Cubic Ta6AuCu from first principles

This crystal was built from Ta6AuAg (Pm-3; itself made from Ta3Au by substitution) by replacing Ag by Cu.

Structure relaxed by PBEsol in the program VASP. Relaxed separately: the machine-learned potential SevenNet-l3i5.

Computing times, on virtual CPUs of a shared server
Method | k-points | One run
PBEsol (VASP) | 7×7×7 | 4.9 min on 1 CPU
SevenNet-l3i5 | n/a | under 1 s on 1 CPU
One run is the wall time to compute the 8-atom cell from scratch, at fixed geometry with those k-points, plus any analysis of its bands, orbitals and charges, which differs between methods.

The density of states is a broadened average over interpolated bands, and can be 20% or more from the value at the Fermi level itself.

The crystal is cubic (Pm-3). Its primitive cell in JSON:
{"lattice_angstrom": [[0.0, -5.1281, 0.0], [5.1281, 0.0, 0.0], [0.0, 0.0, 5.1281]], "species": ["Cu", "Ta", "Ta", "Ta", "Ta", "Ta", "Ta", "Au"], "fractional": [[0.0, 0.0, 0.0], [0.7512, 0.5, 0.0], [0.5, 0.0, 0.7512], [0.0, 0.7512, 0.5], [0.2488, 0.5, 0.0], [0.5, 0.0, 0.2488], [0.0, 0.2488, 0.5], [0.5, 0.5, 0.5]]}

Method | Formation energy (eV/atom) | Volume per atom (Å³) | Bulk modulus (GPa) | Density of states at E_F (states/eV per atom)
PBEsol | 0.028 | 16.86 | n/a | 1.39
SevenNet-l3i5 | 0.061 | 17.56 | 189 | n/a

It has no band gap in PBEsol, and the states at the Fermi level are mainly Ta d.

At 0 K, SevenNet-l3i5 finds no imaginary vibration in a supercell of 64 atoms. In PBEsol it is unstable against its elements.